Relaxed structures: V

In pure V, one V atom in 32 was replaced by Mn or Mo. All runs used one cell of 32 atoms, in which the atoms and the lattice relaxed.

Mn substituting for V in V (Im-3m), 1 in 32, relaxed in PBE (Quantum ESPRESSO):
{"group": "Fm-3m", "cell": {"a": 11.951}, "sites": [["Mn", "4a", 0, 0, 0], ["V", "4b", 0, 0, 0.5], ["V", "8c", 0.25, 0.25, 0.25], ["V", "24d", 0, 0.25, 0.25], ["V", "24e", 0, 0, 0.252], ["V", "32f", 0.1224, 0.1224, 0.1224], ["V", "32f", 0.1257, 0.1257, 0.3743]]}

Mo substituting for V in V (Im-3m), 1 in 32, relaxed in PBE (Quantum ESPRESSO):
{"group": "Fm-3m", "cell": {"a": 12.002}, "sites": [["Mo", "4a", 0, 0, 0], ["V", "4b", 0, 0, 0.5], ["V", "8c", 0.25, 0.25, 0.25], ["V", "24d", 0, 0.25, 0.25], ["V", "24e", 0, 0, 0.2538], ["V", "32f", 0.125, 0.125, 0.375], ["V", "32f", 0.1254, 0.1254, 0.1254]]}
